Relaxed structures: BaPbO3

The amount of F in BaPbO3 was varied, by putting it in place of one O atom (6-fold site) in cells of 20 and 10 atoms. In each cell the atoms and the lattice relaxed.

F substituting for O (6-fold site) in BaPbO3 (I4/mcm), 8.33% F, relaxed in PBEsol (Quantum ESPRESSO):
{"group": "P422", "cell": {"a": 6.023, "c": 8.857}, "sites": [["Ba", "2e", 0, 0.5, 0], ["Ba", "2f", 0, 0.5, 0.5], ["F", "1b", 0, 0, 0.5], ["O", "1a", 0, 0, 0], ["O", "1c", 0.5, 0.5, 0], ["O", "1d", 0.5, 0.5, 0.5], ["O", "8p", 0.1948, 0.2992, 0.2549], ["Pb", "2g", 0, 0, 0.2389], ["Pb", "2h", 0.5, 0.5, 0.2514]]}

F substituting for O (6-fold site) in BaPbO3 (I4/mcm), 16.7% F, relaxed in PBEsol (Quantum ESPRESSO):
{"group": "I422", "cell": {"a": 6.047, "c": 9.076}, "sites": [["Ba", "4c", 0, 0.5, 0], ["F", "2b", 0, 0, 0.5], ["O", "2a", 0, 0, 0], ["O", "8j", 0.195, 0.305, 0.25], ["Pb", "4e", 0, 0, 0.2368]]}
